Relaxed structures: CaMoO4

Shear strain was applied to CaMoO4 between [110] and [001]. The strain is the decrease of the right angle between them, in hundredths of a radian. Only the atoms relaxed in the strained cells.

CaMoO4 (I41/a), relaxed in vdW-DF2 (VASP):
{"group": "I4_1/a", "origin": 2, "cell": {"a": 5.338, "c": 11.699}, "sites": [["Ca", "4a", 0, 0.25, 0.125], ["Mo", "4b", 0, 0.25, 0.625], ["O", "16f", 0.147, 0.4949, 0.7088]]}

CaMoO4 (I41/a), relaxed in WC (SIESTA):
{"group": "I4_1/a", "origin": 2, "cell": {"a": 5.202, "c": 11.278}, "sites": [["Ca", "4a", 0, 0.25, 0.125], ["Mo", "4b", 0, 0.25, 0.625], ["O", "16f", 0.155, 0.4933, 0.7116]]}

CaMoO4 (I41/a), +2.25% shear strain between [110] and [001], relaxed in HSE06 (VASP):
{"group": "P-1", "cell": {"a": 5.247, "b": 5.247, "c": 6.758, "alpha": 67.99, "beta": 67.99, "gamma": 90.0}, "sites": [["Ca", "2i", 0.3752, 0.1241, 0.2501], ["Mo", "2i", 0.1261, 0.3774, 0.75], ["O", "2i", 0.0634, 0.2189, 0.5805], ["O", "2i", 0.1991, 0.5623, 0.0822], ["O", "2i", 0.2842, 0.1453, 0.917], ["O", "2i", 0.3541, 0.6997, 0.5844]]}

CaMoO4 (I41/a), +2.25% shear strain between [110] and [001], relaxed in PBEsol (VASP):
{"group": "P-1", "cell": {"a": 5.211, "b": 5.211, "c": 6.678, "alpha": 67.87, "beta": 67.87, "gamma": 90.0}, "sites": [["Ca", "2i", 0.3752, 0.1242, 0.2501], ["Mo", "2i", 0.1258, 0.3778, 0.7501], ["O", "2i", 0.059, 0.2197, 0.5768], ["O", "2i", 0.2031, 0.5585, 0.0776], ["O", "2i", 0.2833, 0.1374, 0.9206], ["O", "2i", 0.3618, 0.7033, 0.5802]]}

CaMoO4 (I41/a), +2.25% shear strain between [110] and [001], relaxed in r2SCAN (VASP):
{"group": "P-1", "cell": {"a": 5.236, "b": 5.236, "c": 6.725, "alpha": 67.92, "beta": 67.92, "gamma": 90.0}, "sites": [["Ca", "2i", 0.3751, 0.1241, 0.2501], ["Mo", "2i", 0.1258, 0.3776, 0.7501], ["O", "2i", 0.0595, 0.2192, 0.5784], ["O", "2i", 0.2016, 0.559, 0.0795], ["O", "2i", 0.2834, 0.1395, 0.9191], ["O", "2i", 0.3597, 0.7017, 0.5818]]}

CaMoO4 (I41/a), +2.25% shear strain between [110] and [001], relaxed in vdW-DF2 (VASP):
{"group": "P-1", "cell": {"a": 5.338, "b": 5.338, "c": 6.89, "alpha": 68.04, "beta": 68.04, "gamma": 90.0}, "sites": [["Ca", "2i", 0.3752, 0.1241, 0.2501], ["Mo", "2i", 0.126, 0.3771, 0.75], ["O", "2i", 0.0626, 0.2151, 0.5804], ["O", "2i", 0.2028, 0.5618, 0.0823], ["O", "2i", 0.2871, 0.1441, 0.9174], ["O", "2i", 0.3549, 0.7029, 0.5842]]}

CaMoO4 (I41/a), +2.25% shear strain between [110] and [001], relaxed in WC (SIESTA):
{"group": "P-1", "cell": {"a": 5.202, "b": 5.202, "c": 6.664, "alpha": 67.86, "beta": 67.86, "gamma": 90.0}, "sites": [["Ca", "2i", 0.375, 0.1243, 0.2501], ["Mo", "2i", 0.1256, 0.3779, 0.7501], ["O", "2i", 0.0568, 0.2197, 0.5752], ["O", "2i", 0.2048, 0.5568, 0.0759], ["O", "2i", 0.2827, 0.1339, 0.9221], ["O", "2i", 0.3652, 0.7046, 0.5785]]}

CaMoO4 (I41/a), +4.5% shear strain between [110] and [001], relaxed in HSE06 (VASP):
{"group": "P-1", "cell": {"a": 5.248, "b": 5.248, "c": 6.688, "alpha": 68.58, "beta": 68.58, "gamma": 89.99}, "sites": [["Ca", "2i", 0.3752, 0.1232, 0.2504], ["Mo", "2i", 0.1271, 0.3799, 0.7501], ["O", "2i", 0.0643, 0.2206, 0.5785], ["O", "2i", 0.198, 0.5619, 0.082], ["O", "2i", 0.2855, 0.1454, 0.9165], ["O", "2i", 0.3532, 0.6993, 0.5862]]}

CaMoO4 (I41/a), +4.5% shear strain between [110] and [001], relaxed in PBEsol (VASP):
{"group": "P-1", "cell": {"a": 5.211, "b": 5.211, "c": 6.609, "alpha": 68.46, "beta": 68.46, "gamma": 89.99}, "sites": [["Ca", "2i", 0.3751, 0.1232, 0.2504], ["Mo", "2i", 0.1266, 0.3806, 0.7504], ["O", "2i", 0.0596, 0.2215, 0.5749], ["O", "2i", 0.2025, 0.5583, 0.0768], ["O", "2i", 0.2845, 0.1377, 0.9196], ["O", "2i", 0.3606, 0.703, 0.5818]]}

CaMoO4 (I41/a), +4.5% shear strain between [110] and [001], relaxed in r2SCAN (VASP):
{"group": "P-1", "cell": {"a": 5.237, "b": 5.237, "c": 6.655, "alpha": 68.51, "beta": 68.51, "gamma": 89.99}, "sites": [["Ca", "2i", 0.375, 0.1231, 0.2504], ["Mo", "2i", 0.1265, 0.3802, 0.7503], ["O", "2i", 0.0601, 0.2208, 0.5765], ["O", "2i", 0.2011, 0.5588, 0.079], ["O", "2i", 0.2845, 0.1396, 0.9183], ["O", "2i", 0.3585, 0.7012, 0.5835]]}

CaMoO4 (I41/a), +4.5% shear strain between [110] and [001], relaxed in vdW-DF2 (VASP):
{"group": "P-1", "cell": {"a": 5.339, "b": 5.339, "c": 6.819, "alpha": 68.64, "beta": 68.64, "gamma": 89.99}, "sites": [["Ca", "2i", 0.3752, 0.123, 0.2505], ["Mo", "2i", 0.1269, 0.3792, 0.7501], ["O", "2i", 0.0635, 0.2165, 0.5783], ["O", "2i", 0.2017, 0.5616, 0.0822], ["O", "2i", 0.2882, 0.1438, 0.9171], ["O", "2i", 0.354, 0.7021, 0.5859]]}

CaMoO4 (I41/a), +4.5% shear strain between [110] and [001], relaxed in WC (SIESTA):
{"group": "P-1", "cell": {"a": 5.203, "b": 5.203, "c": 6.594, "alpha": 68.45, "beta": 68.45, "gamma": 89.99}, "sites": [["Ca", "2i", 0.3748, 0.1234, 0.2504], ["Mo", "2i", 0.1263, 0.3807, 0.7502], ["O", "2i", 0.0571, 0.2214, 0.5734], ["O", "2i", 0.2045, 0.5568, 0.0751], ["O", "2i", 0.2837, 0.134, 0.921], ["O", "2i", 0.364, 0.7042, 0.5799]]}

CaMoO4 (I41/a), +6.75% shear strain between [110] and [001], relaxed in HSE06 (VASP):
{"group": "P-1", "cell": {"a": 5.248, "b": 5.248, "c": 6.618, "alpha": 69.18, "beta": 69.18, "gamma": 89.97}, "sites": [["Ca", "2i", 0.3749, 0.1219, 0.2511], ["Mo", "2i", 0.1281, 0.3823, 0.7505], ["O", "2i", 0.0653, 0.2226, 0.5764], ["O", "2i", 0.1968, 0.5611, 0.0816], ["O", "2i", 0.2869, 0.1454, 0.9158], ["O", "2i", 0.3523, 0.6987, 0.5879]]}

CaMoO4 (I41/a), +6.75% shear strain between [110] and [001], relaxed in PBEsol (VASP):
{"group": "P-1", "cell": {"a": 5.212, "b": 5.212, "c": 6.54, "alpha": 69.06, "beta": 69.06, "gamma": 89.97}, "sites": [["Ca", "2i", 0.3748, 0.1221, 0.251], ["Mo", "2i", 0.1274, 0.3834, 0.7507], ["O", "2i", 0.0601, 0.2235, 0.573], ["O", "2i", 0.2019, 0.5577, 0.0761], ["O", "2i", 0.2857, 0.1378, 0.9186], ["O", "2i", 0.3595, 0.7026, 0.5832]]}

CaMoO4 (I41/a), +6.75% shear strain between [110] and [001], relaxed in r2SCAN (VASP):
{"group": "P-1", "cell": {"a": 5.238, "b": 5.238, "c": 6.586, "alpha": 69.11, "beta": 69.11, "gamma": 89.97}, "sites": [["Ca", "2i", 0.3747, 0.1219, 0.251], ["Mo", "2i", 0.1273, 0.3828, 0.7505], ["O", "2i", 0.0605, 0.2227, 0.5744], ["O", "2i", 0.2003, 0.5581, 0.0785], ["O", "2i", 0.2854, 0.1396, 0.9174], ["O", "2i", 0.3577, 0.7007, 0.5849]]}

CaMoO4 (I41/a), +6.75% shear strain between [110] and [001], relaxed in vdW-DF2 (VASP):
{"group": "P-1", "cell": {"a": 5.34, "b": 5.34, "c": 6.748, "alpha": 69.24, "beta": 69.24, "gamma": 89.97}, "sites": [["Ca", "2i", 0.375, 0.1218, 0.251], ["Mo", "2i", 0.1279, 0.3813, 0.7503], ["O", "2i", 0.0643, 0.218, 0.5762], ["O", "2i", 0.2005, 0.5611, 0.0823], ["O", "2i", 0.2893, 0.1435, 0.9166], ["O", "2i", 0.3532, 0.7013, 0.5875]]}

CaMoO4 (I41/a), +6.75% shear strain between [110] and [001], relaxed in WC (SIESTA):
{"group": "P-1", "cell": {"a": 5.204, "b": 5.204, "c": 6.526, "alpha": 69.04, "beta": 69.04, "gamma": 89.97}, "sites": [["Ca", "2i", 0.3744, 0.1223, 0.2508], ["Mo", "2i", 0.1269, 0.3836, 0.7505], ["O", "2i", 0.0574, 0.2232, 0.5716], ["O", "2i", 0.2042, 0.5564, 0.0744], ["O", "2i", 0.2846, 0.1341, 0.9198], ["O", "2i", 0.3628, 0.7039, 0.5812]]}
